Crystal record: Ca2LaFeO6 (R-3)

This crystal was derived from Sr2LaFeO6 (R-3; itself made from Ba2LaRuO6 by substitution) by replacing Sr by Ca.

Method
PBE: plane-wave DFT (Quantum ESPRESSO), gave the structure
PW91+U: plane-wave DFT (VASP; U = 4 eV on Fe d), at the PBE geometry
PET-OMat-S: machine-learned potential, relaxed for itself

Computing times, on virtual CPUs of a shared server
Method | k-points | One run
PBE (Quantum ESPRESSO) | 5×5×5 | 3.3 min on 4 CPUs
PW91+U (VASP) | 5×5×5 | not given
PET-OMat-S | n/a | under 1 s on 1 CPU
One run is the wall time to compute the 10-atom cell from scratch, at fixed geometry with those k-points, plus any analysis of its bands, orbitals and charges, which differs between methods.

In PBE, the valence edge lies off the points of symmetry and was only roughly located, which at times puts the hole mass 10% or more off. The spins were started parallel, and another order may lie lower.

Structure
{"space_group": "R-3 (No. 148, hexagonal axes)", "abc_angstrom": [5.869, 5.869, 13.592], "angles": [90, 90, 120], "sites": [["O", "18f", 0.0563, 0.4243, 0.2478], ["Fe", "3b", 0, 0, 0.5], ["Ca", "6c", 0, 0, 0.2765], ["La", "3a", 0, 0, 0]]}

Ca has 6 O at 2.37 to 2.47 Å; La has 6 O at 2.38 Å; Fe has 6 O at 1.89 Å.

Properties
Property | Method and value
Band gap (eV) | PBE gives 0.73, PW91+U gives 0.88
Formation energy (eV/atom) | PBE gives −2.391
Spin moment per atom (μB) | PBE gives 0.30, PW91+U gives 0.30
Volume per atom (Å³) | PBE gives 13.52, PET-OMat-S gives 13.65
Bulk modulus (GPa) | PET-OMat-S gives 103
Harmonic-mean electron mass (m_e) | PBE gives 1.105
Harmonic-mean hole mass (m_e) | PBE gives 4.15

In PBE the valence edge is mainly O p; the conduction edge is mainly Fe d. In VASP, PBE gives a band gap of 0.63 eV.

Stability
At 0 K, PET-OMat-S finds no imaginary vibration in a supercell of 80 atoms.